Computed properties of HfSc3Ga4Sb4 (I4mm)

This crystal was derived from TiGaSb (P4/nmm) by replacing 25% of the Ti by Hf in an ordered pattern, then replacing Ti by Sc.

We optimised the atoms and lattice with plane-wave r2SCAN in our DFT code, keeping the symmetry. For comparison we relaxed it with the hybrid HSE06 (our DFT code), PBEsol (our DFT code) and the machine-learned potential PET-MAD-S 1.6.

Computing times, on virtual CPUs of a shared AMD EPYC server
Method | k-points | One run
r2SCAN (our DFT code) | 6×6×6 | 2 min on 1 CPU
PBEsol (our DFT code) | 6×6×6 | 66 s on 1 CPU
r2SCAN+rVV10 (our DFT code) | 6×6×6 | 81 s on 1 CPU
OFR2 (VASP) | 6×6×6 | not given
HSE06 (our DFT code) | 6×6×6 | 73 s on 12 CPUs
HISS (our DFT code) | 6×6×6 | 81 s on 12 CPUs
PET-MAD-S 1.6 | n/a | under 1 s on 1 CPU
One run is the wall time to compute the 12-atom cell from scratch, at fixed geometry with those k-points, plus any analysis of its bands, orbitals and charges, which differs between methods.

HSE06 tends to make a metal's bands too wide and its moments too large, so a GGA is often nearer to measurement. The density of states is a broadened average over interpolated bands, and can be 20% or more from the value at the Fermi level itself.

The crystal is tetragonal, I4mm (No. 107), with a = 5.702 Å, c = 16.185 Å. Its sites are Hf 2a (0, 0, 0.8890); Sc 2a (0, 0, 0.3990), 4b (0, 1/2, 0.1037); Ga 8c (0.249, 0.249, 0.2511); Sb 2a (0, 0, 0.0777), 2a (0, 0, 0.5865), 4b (0, 1/2, 0.4180).

Formation energy (eV/atom): r2SCAN gives −0.523, HSE06 gives −0.546, PBEsol gives −0.517, PET-MAD-S 1.6 gives −0.505
Volume per atom (Å³): r2SCAN gives 21.92, HSE06 gives 21.97, PBEsol gives 21.16, PET-MAD-S 1.6 gives 22.16
Bulk modulus (GPa): PBEsol gives 74
Density of states within 0.4 eV of E_F (states/eV per atom): r2SCAN gives 0.40, HSE06 gives 0.33, PBEsol gives 0.44
Shear modulus (GPa): PBEsol gives 29
Debye temperature from elasticity (K): PBEsol gives 244
Highest phonon at Γ (cm⁻¹): r2SCAN gives 257, PBEsol gives 261, PET-MAD-S 1.6 gives 250

It has no band gap in r2SCAN. It has none in HSE06 or HISS either.

At 0 K, r2SCAN finds no imaginary vibration at the zone centre, though PET-MAD-S 1.6 finds a vibration that is very soft or unstable.